Magnetic moments of Sr2MnGe2O8 (P4bm)

The starting structure is that of Ba2VSi2O8 (P4bm), with V replaced by Mn, Si replaced by Ge, and Ba replaced by Sr.

Method
VASP relaxed the atoms and the lattice in PBE+U, with PBE PAW potentials (O, Mn_pv, Ge_d, Sr_sv), a 520 eV cutoff, Gaussian smearing of 0.05 eV, U = 3.9 eV on Mn d and 3×3×4 k-points along the computed cell's own vectors. r2SCAN was run once at that geometry, with no U, from the same starting spins. The spins are collinear and spin–orbit coupling is left out, so no moment has an orbital part. An atom's moment is the part within a sphere round it, so the atoms' moments needn't add up to the cell's. In a test, such moments on V to Ni lay typically 0.2 to 0.4 μB from measured ordered moments. In a test, a search of spin orders like the one below ended with antiparallel spins for three in four known antiferromagnets, and with parallel ones for seven in eight ferromagnets.

Computing times, on virtual CPUs of a shared Intel Xeon server
Method | k-points | Work | Runs | Total CPU time
PBE+U (VASP) | 3×3×4 | 1 cell of 26 atoms, relaxed | 3 | 70 min
r2SCAN (VASP) | 3×3×4 | 1 cell of 26 atoms, fixed geometry | 1 | 58 min
A total includes any relaxation, mostly from another method's geometry, and further runs for band edges, spin states, other properties or references, whose cells and meshes can differ.

A machine-learned potential finds that the relaxed structure, once disturbed, distorts and gains about 11 meV per atom or more. The PBE+U formation energy is against the pure elements, each relaxed by the same method but with no U on Mn. It includes the fitted corrections of Wang et al. (2021) that the Materials Project uses: −0.687 eV for each O and −1.668 eV for each Mn. In a test on known compounds, such values lay typically 0.05 eV per atom from measured enthalpies, and over 0.18 in one case of ten. It doesn't show whether the crystal is stable against other compounds.

Structure
The crystal is tetragonal (P4bm). Its 26-atom cell in fractional coordinates:
a, b, c = 8.611, 8.611, 5.284 Å; α, β, γ = 90°, 90°, 90°
O 0.5 0.5 0.2517
O 0 0 0.2517
O 0.8071 0.0909 0.671
O 0.1929 0.9091 0.671
O 0.9091 0.8071 0.671
O 0.0909 0.1929 0.671
O 0.4091 0.6929 0.671
O 0.6929 0.5909 0.671
O 0.3071 0.4091 0.671
O 0.5909 0.3071 0.671
O 0.5 0 0.6501
O 0 0.5 0.6501
O 0.6292 0.1292 0.1761
O 0.1292 0.3708 0.1761
O 0.8708 0.6292 0.1761
O 0.3708 0.8708 0.1761
Mn 0.5 0.5 0.578
Mn 0 0 0.578
Ge 0.3645 0.8645 0.5024
Ge 0.8645 0.6355 0.5024
Ge 0.1355 0.3645 0.5024
Ge 0.6355 0.1355 0.5024
Sr 0.1701 0.6701 0.9761
Sr 0.6701 0.8299 0.9761
Sr 0.3299 0.1701 0.9761
Sr 0.8299 0.3299 0.9761

Spin moments in μB, in the same order of atoms:
PBE+U: 0.05 0.05 −0.02 −0.02 −0.02 −0.02 −0.02 −0.02 −0.02 −0.02 0.00 0.00 0.01 0.01 0.01 0.01 2.89 2.89 0.01 0.01 0.01 0.01 0.00 0.00 0.00 0.00
r2SCAN: 0.17 0.17 0.00 0.00 0.00 0.00 0.00 0.00 0.00 0.00 0.01 0.01 0.01 0.01 0.01 0.01 2.66 2.66 0.02 0.02 0.02 0.02 0.00 0.00 0.00 0.00

Results
Net spin moment of the 26-atom cell: PBE+U gives 6.00 μB, r2SCAN gives 6.00 μB
Formation energy: PBE+U gives −2.418 eV/atom
Volume: PBE+U gives 15.07 Å³ per atom

In PBE+U the state given has parallel spins, and a gap at the computed k-points. Its spins started with sizes of 5 μB on Mn. The crystal was first relaxed from a start with parallel spins, and one other pattern of signs was then tried at that geometry. The first state is the one given. The other had antiparallel spins that cancel, and lay within 1 meV per atom of Mn of it, above or below. So small a difference leaves the true order open. The relaxation kept the symmetry of the atoms and their starting spins. Any distortions of under 0.02 Å were then averaged out.